Relaxed structures: AgNCO

Hydrostatic pressure was applied to AgNCO. The atoms and the lattice relaxed at each pressure.

AgNCO (Cmcm), relaxed in r2SCAN+D3(BJ) (VASP):
{"group": "Cmcm", "cell": {"a": 3.61, "b": 10.964, "c": 5.842}, "sites": [["Ag", "4a", 0, 0, 0], ["C", "4c", 0, 0.1438, 0.75], ["N", "4c", 0, 0.2514, 0.75], ["O", "4c", 0, 0.3645, 0.75]]}

AgNCO (Cmcm), relaxed in rev-vdW-DF2 (VASP) (doubtful: it relaxed to a cell whose proportions differ from the given one's by over 8%):
{"group": "Cmcm", "cell": {"a": 3.91, "b": 10.88, "c": 5.799}, "sites": [["Ag", "4a", 0, 0, 0], ["C", "4c", 0, 0.1448, 0.75], ["N", "4c", 0, 0.2539, 0.75], ["O", "4c", 0, 0.3681, 0.75]]}

AgNCO (Cmcm), at 2 GPa, relaxed in r2SCAN+D3(BJ) (VASP):
{"group": "Cmcm", "cell": {"a": 3.322, "b": 11.104, "c": 5.813}, "sites": [["Ag", "4a", 0, 0, 0], ["C", "4c", 0, 0.142, 0.75], ["N", "4c", 0, 0.248, 0.75], ["O", "4c", 0, 0.3597, 0.75]]}

AgNCO (Cmcm), at 2 GPa, relaxed in rev-vdW-DF2 (VASP):
{"group": "Cmcm", "cell": {"a": 3.358, "b": 11.194, "c": 5.837}, "sites": [["Ag", "4a", 0, 0, 0], ["C", "4c", 0, 0.1394, 0.25], ["N", "4c", 0, 0.2452, 0.25], ["O", "4c", 0, 0.3563, 0.25]]}

AgNCO (Cmcm), at 2 GPa, relaxed in HSE06+D3 (VASP) (doubtful: it relaxed to a cell whose proportions differ from the given one's by over 8%):
{"group": "Cmcm", "cell": {"a": 3.567, "b": 11.001, "c": 5.84}, "sites": [["Ag", "4a", 0, 0, 0], ["C", "4c", 0, 0.144, 0.75], ["N", "4c", 0, 0.2502, 0.75], ["O", "4c", 0, 0.3622, 0.75]]}

AgNCO (Cmcm), at 4 GPa, relaxed in r2SCAN+D3(BJ) (VASP):
{"group": "Cmcm", "cell": {"a": 3.199, "b": 11.141, "c": 5.743}, "sites": [["Ag", "4a", 0, 0, 0], ["C", "4c", 0, 0.1424, 0.25], ["N", "4c", 0, 0.2479, 0.25], ["O", "4c", 0, 0.3593, 0.25]]}

AgNCO (Cmcm), at 4 GPa, relaxed in rev-vdW-DF2 (VASP):
{"group": "Cmcm", "cell": {"a": 3.214, "b": 11.23, "c": 5.762}, "sites": [["Ag", "4a", 0, 0, 0], ["C", "4c", 0, 0.1401, 0.25], ["N", "4c", 0, 0.2454, 0.25], ["O", "4c", 0, 0.3562, 0.25]]}

AgNCO (Cmcm), at 4 GPa, relaxed in HSE06+D3 (VASP):
{"group": "Cmcm", "cell": {"a": 3.363, "b": 11.072, "c": 5.787}, "sites": [["Ag", "4a", 0, 0, 0], ["C", "4c", 0, 0.1437, 0.75], ["N", "4c", 0, 0.249, 0.75], ["O", "4c", 0, 0.3604, 0.75]]}

AgNCO (Cmcm), at 6 GPa, relaxed in r2SCAN+D3(BJ) (VASP):
{"group": "Cmcm", "cell": {"a": 3.119, "b": 11.159, "c": 5.675}, "sites": [["Ag", "4a", 0, 0, 0], ["C", "4c", 0, 0.1431, 0.25], ["N", "4c", 0, 0.2483, 0.25], ["O", "4c", 0, 0.3595, 0.25]]}

AgNCO (Cmcm), at 6 GPa, relaxed in rev-vdW-DF2 (VASP):
{"group": "Cmcm", "cell": {"a": 3.126, "b": 11.248, "c": 5.69}, "sites": [["Ag", "4a", 0, 0, 0], ["C", "4c", 0, 0.1408, 0.25], ["N", "4c", 0, 0.2458, 0.25], ["O", "4c", 0, 0.3564, 0.25]]}

AgNCO (Cmcm), at 6 GPa, relaxed in HSE06+D3 (VASP):
{"group": "Cmcm", "cell": {"a": 3.24, "b": 11.099, "c": 5.724}, "sites": [["Ag", "4a", 0, 0, 0], ["C", "4c", 0, 0.1441, 0.25], ["N", "4c", 0, 0.249, 0.25], ["O", "4c", 0, 0.3601, 0.25]]}

AgNCO (Cmcm), at 8 GPa, relaxed in r2SCAN+D3(BJ) (VASP):
{"group": "Cmcm", "cell": {"a": 3.058, "b": 11.172, "c": 5.613}, "sites": [["Ag", "4a", 0, 0, 0], ["C", "4c", 0, 0.1436, 0.25], ["N", "4c", 0, 0.2486, 0.25], ["O", "4c", 0, 0.3596, 0.25]]}

AgNCO (Cmcm), at 8 GPa, relaxed in rev-vdW-DF2 (VASP):
{"group": "Cmcm", "cell": {"a": 3.06, "b": 11.264, "c": 5.623}, "sites": [["Ag", "4a", 0, 0, 0], ["C", "4c", 0, 0.1415, 0.25], ["N", "4c", 0, 0.2462, 0.25], ["O", "4c", 0, 0.3567, 0.25]]}
